Relaxed structures: W5Mo2N7

Hydrostatic pressure was applied to W5Mo2N7. The atoms and the lattice relaxed at each pressure.

W5Mo2N7 (P-6m2), relaxed in LAK (VASP):
{"group": "P-6m2", "cell": {"a": 2.867, "c": 20.485}, "sites": [["Mo", "2g", 0, 0, 0.2851], ["N", "1f", "2/3", "1/3", 0.5], ["N", "2i", "2/3", "1/3", 0.0703], ["N", "2i", "2/3", "1/3", 0.2079], ["N", "2i", "2/3", "1/3", 0.3638], ["W", "1a", 0, 0, 0], ["W", "2g", 0, 0, 0.1417], ["W", "2g", 0, 0, 0.4293]]}

W5Mo2N7 (P-6m2), at 2 GPa, relaxed in r2SCAN (VASP):
{"group": "P-6m2", "cell": {"a": 2.856, "c": 20.185}, "sites": [["Mo", "2g", 0, 0, 0.2857], ["N", "1f", "2/3", "1/3", 0.5], ["N", "2i", "2/3", "1/3", 0.0712], ["N", "2i", "2/3", "1/3", 0.211], ["N", "2i", "2/3", "1/3", 0.3611], ["W", "1a", 0, 0, 0], ["W", "2g", 0, 0, 0.143], ["W", "2g", 0, 0, 0.4286]]}

W5Mo2N7 (P-6m2), at 2 GPa, relaxed in PBEsol (VASP):
{"group": "P-6m2", "cell": {"a": 2.843, "c": 20.035}, "sites": [["Mo", "2g", 0, 0, 0.2858], ["N", "1f", "2/3", "1/3", 0.5], ["N", "2i", "2/3", "1/3", 0.0714], ["N", "2i", "2/3", "1/3", 0.2121], ["N", "2i", "2/3", "1/3", 0.36], ["W", "1a", 0, 0, 0], ["W", "2g", 0, 0, 0.1433], ["W", "2g", 0, 0, 0.4284]]}

W5Mo2N7 (P-6m2), at 4 GPa, relaxed in r2SCAN (VASP):
{"group": "P-6m2", "cell": {"a": 2.851, "c": 20.157}, "sites": [["Mo", "2g", 0, 0, 0.2857], ["N", "1f", "2/3", "1/3", 0.5], ["N", "2i", "2/3", "1/3", 0.0712], ["N", "2i", "2/3", "1/3", 0.2112], ["N", "2i", "2/3", "1/3", 0.3609], ["W", "1a", 0, 0, 0], ["W", "2g", 0, 0, 0.1431], ["W", "2g", 0, 0, 0.4286]]}

W5Mo2N7 (P-6m2), at 4 GPa, relaxed in PBEsol (VASP):
{"group": "P-6m2", "cell": {"a": 2.838, "c": 20.008}, "sites": [["Mo", "2g", 0, 0, 0.2858], ["N", "1f", "2/3", "1/3", 0.5], ["N", "2i", "2/3", "1/3", 0.0714], ["N", "2i", "2/3", "1/3", 0.2122], ["N", "2i", "2/3", "1/3", 0.3599], ["W", "1a", 0, 0, 0], ["W", "2g", 0, 0, 0.1434], ["W", "2g", 0, 0, 0.4284]]}

W5Mo2N7 (P-6m2), at 6 GPa, relaxed in r2SCAN (VASP):
{"group": "P-6m2", "cell": {"a": 2.846, "c": 20.129}, "sites": [["Mo", "2g", 0, 0, 0.2857], ["N", "1f", "2/3", "1/3", 0.5], ["N", "2i", "2/3", "1/3", 0.0713], ["N", "2i", "2/3", "1/3", 0.2113], ["N", "2i", "2/3", "1/3", 0.3608], ["W", "1a", 0, 0, 0], ["W", "2g", 0, 0, 0.1431], ["W", "2g", 0, 0, 0.4286]]}

W5Mo2N7 (P-6m2), at 6 GPa, relaxed in PBEsol (VASP):
{"group": "P-6m2", "cell": {"a": 2.833, "c": 19.982}, "sites": [["Mo", "2g", 0, 0, 0.2858], ["N", "1f", "2/3", "1/3", 0.5], ["N", "2i", "2/3", "1/3", 0.0714], ["N", "2i", "2/3", "1/3", 0.2123], ["N", "2i", "2/3", "1/3", 0.3598], ["W", "1a", 0, 0, 0], ["W", "2g", 0, 0, 0.1434], ["W", "2g", 0, 0, 0.4284]]}

W5Mo2N7 (P-6m2), at 6 GPa, relaxed in LAK (VASP):
{"group": "P-6m2", "cell": {"a": 2.851, "c": 20.37}, "sites": [["Mo", "2g", 0, 0, 0.2854], ["N", "1f", "2/3", "1/3", 0.5], ["N", "2i", "2/3", "1/3", 0.0707], ["N", "2i", "2/3", "1/3", 0.2088], ["N", "2i", "2/3", "1/3", 0.363], ["W", "1a", 0, 0, 0], ["W", "2g", 0, 0, 0.1421], ["W", "2g", 0, 0, 0.4292]]}
